Relaxed structures: ZrSiO4

In ZrSiO4, one Si atom in 6 was replaced by Mg or Pd. All runs used one cell of 36 atoms, in which the atoms and the lattice relaxed.

ZrSiO4 (I41/amd), relaxed in mBEEF (VASP):
{"group": "I4_1/amd", "origin": 2, "cell": {"a": 6.627, "c": 5.981}, "sites": [["O", "16h", 0, 0.0665, 0.1962], ["Si", "4b", 0, 0.25, 0.375], ["Zr", "4a", 0, 0.25, 0.875]]}

Mg substituting for Si in ZrSiO4 (I41/amd), 1 in 6, spin-polarized, relaxed in r2SCAN (VASP):
{"group": "I-4m2", "cell": {"a": 6.639, "c": 18.406}, "sites": [["Mg", "2d", 0, 0.5, 0.75], ["O", "8i", 0, 0.1827, 0.6086], ["O", "8i", 0, 0.1852, 0.273], ["O", "8i", 0, 0.1854, 0.9438], ["O", "8i", 0, 0.3053, 0.8216], ["O", "8i", 0, 0.314, 0.4758], ["O", "8i", 0, 0.3172, 0.1415], ["Si", "2a", 0, 0, 0], ["Si", "4e", 0, 0, 0.3312], ["Si", "4f", 0, 0.5, 0.0825], ["Zr", "2b", 0, 0, 0.5], ["Zr", "2c", 0, 0.5, 0.25], ["Zr", "4e", 0, 0, 0.1596], ["Zr", "4f", 0, 0.5, 0.5829]]}

Mg substituting for Si in ZrSiO4 (I41/amd), 1 in 6, spin-polarized, relaxed in PBEsol (VASP):
{"group": "I-4m2", "cell": {"a": 6.631, "c": 18.371}, "sites": [["Mg", "2d", 0, 0.5, 0.75], ["O", "8i", 0, 0.1827, 0.6076], ["O", "8i", 0, 0.1856, 0.2726], ["O", "8i", 0, 0.1863, 0.9434], ["O", "8i", 0, 0.3047, 0.822], ["O", "8i", 0, 0.3136, 0.4764], ["O", "8i", 0, 0.317, 0.1423], ["Si", "2a", 0, 0, 0], ["Si", "4e", 0, 0, 0.3315], ["Si", "4f", 0, 0.5, 0.0825], ["Zr", "2b", 0, 0, 0.5], ["Zr", "2c", 0, 0.5, 0.25], ["Zr", "4e", 0, 0, 0.1602], ["Zr", "4f", 0, 0.5, 0.5836]]}

Mg substituting for Si in ZrSiO4 (I41/amd), 1 in 6, spin-polarized, relaxed in mBEEF (VASP):
{"group": "I-4m2", "cell": {"a": 6.639, "c": 18.402}, "sites": [["Mg", "2a", 0, 0, 0], ["O", "8i", 0, 0.1827, 0.391], ["O", "8i", 0, 0.1855, 0.7257], ["O", "8i", 0, 0.1948, 0.0718], ["O", "8i", 0, 0.3147, 0.5235], ["O", "8i", 0, 0.3153, 0.1939], ["O", "8i", 0, 0.3175, 0.8589], ["Si", "2c", 0, 0.5, 0.25], ["Si", "4e", 0, 0, 0.3324], ["Si", "4f", 0, 0.5, 0.5812], ["Zr", "2b", 0, 0, 0.5], ["Zr", "2d", 0, 0.5, 0.75], ["Zr", "4e", 0, 0, 0.1671], ["Zr", "4f", 0, 0.5, 0.0913]]}

Pd substituting for Si in ZrSiO4 (I41/amd), 1 in 6, relaxed in r2SCAN (VASP):
{"group": "I-4m2", "cell": {"a": 6.636, "c": 18.425}, "sites": [["O", "8i", 0, 0.1818, 0.2734], ["O", "8i", 0, 0.182, 0.6054], ["O", "8i", 0, 0.1831, 0.9426], ["O", "8i", 0, 0.3159, 0.4742], ["O", "8i", 0, 0.316, 0.8267], ["O", "8i", 0, 0.3165, 0.1436], ["Pd", "2d", 0, 0.5, 0.75], ["Si", "2a", 0, 0, 0], ["Si", "4e", 0, 0, 0.3344], ["Si", "4f", 0, 0.5, 0.0847], ["Zr", "2b", 0, 0, 0.5], ["Zr", "2c", 0, 0.5, 0.25], ["Zr", "4e", 0, 0, 0.1637], ["Zr", "4f", 0, 0.5, 0.577]]}

Pd substituting for Si in ZrSiO4 (I41/amd), 1 in 6, relaxed in PBEsol (VASP):
{"group": "I-4m2", "cell": {"a": 6.626, "c": 18.383}, "sites": [["O", "8i", 0, 0.1833, 0.0769], ["O", "8i", 0, 0.1839, 0.3944], ["O", "8i", 0, 0.1847, 0.7246], ["O", "8i", 0, 0.3166, 0.1918], ["O", "8i", 0, 0.3175, 0.8547], ["O", "8i", 0, 0.3179, 0.5227], ["Pd", "2a", 0, 0, 0], ["Si", "2c", 0, 0.5, 0.25], ["Si", "4e", 0, 0, 0.3348], ["Si", "4f", 0, 0.5, 0.5845], ["Zr", "2b", 0, 0, 0.5], ["Zr", "2d", 0, 0.5, 0.75], ["Zr", "4e", 0, 0, 0.1731], ["Zr", "4f", 0, 0.5, 0.0857]]}

Pd substituting for Si in ZrSiO4 (I41/amd), 1 in 6, relaxed in mBEEF (VASP):
{"group": "I-4m2", "cell": {"a": 6.644, "c": 18.366}, "sites": [["O", "8i", 0, 0.1812, 0.6055], ["O", "8i", 0, 0.1815, 0.2736], ["O", "8i", 0, 0.1823, 0.9427], ["O", "8i", 0, 0.3161, 0.8264], ["O", "8i", 0, 0.3167, 0.4743], ["O", "8i", 0, 0.317, 0.1433], ["Pd", "2d", 0, 0.5, 0.75], ["Si", "2a", 0, 0, 0], ["Si", "4e", 0, 0, 0.3344], ["Si", "4f", 0, 0.5, 0.0846], ["Zr", "2b", 0, 0, 0.5], ["Zr", "2c", 0, 0.5, 0.25], ["Zr", "4e", 0, 0, 0.1632], ["Zr", "4f", 0, 0.5, 0.5772]]}
